Crystal record: Sn4PbSi3 (Amm2)

Sn4PbSi3 was modelled from Sn4GeSi3 (Amm2; itself made from Sn by substitution) by replacing Ge by Pb.

We optimised the atoms and lattice with plane-wave r2SCAN in VASP, keeping the symmetry. For comparison we relaxed it with the machine-learned potential MACE-MPA-0.

Computing times, on virtual CPUs of a shared Intel Xeon server
Method | k-points | One run
r2SCAN (VASP) | 10×6×6 | not given
r2SCAN (GPAW) | 10×6×6 | 5.6 min on 8 CPUs
TPSS (VASP) | 10×6×6 | not given
v2-sregTM (VASP) | 10×6×6 | not given
HSE06 (VASP) | 10×6×6 | not given
MACE-MPA-0 | n/a | under 1 s on 1 CPU
One run is the wall time to compute the 8-atom cell from scratch, at fixed geometry with those k-points, plus any analysis of its bands, orbitals and charges, which differs between methods. HSE06 (VASP) takes its exact exchange from every second k-point along each axis.

The density of states is a broadened average over interpolated bands, and can be 20% or more from the value at the Fermi level itself.

The crystal is orthorhombic, Amm2 (No. 38), with a = 4.367 Å, b = 8.664 Å, c = 12.504 Å. Its sites are Si 4e (1/2, 0.265, 0.4946), 2b (1/2, 0, 0.8850); Pb 2a (0, 0, 0.2510); Sn 2b (1/2, 0, 0.3905), 4d (0, 0.252, 0.1118), 2a (0, 0, 0.7608).

Property | r2SCAN | MACE-MPA-0
Formation energy (eV/atom) | 0.210 | 0.208
Volume per atom (Å³) | 29.57 | 29.85
Bulk modulus (GPa) | n/a | 43
Density of states at E_F (states/eV per atom) | 0.06 | n/a

It has no band gap in r2SCAN. It has none in HSE06 either.

At 0 K, MACE-MPA-0 finds no imaginary vibration in a supercell of 16 atoms. In r2SCAN it is unstable against its elements.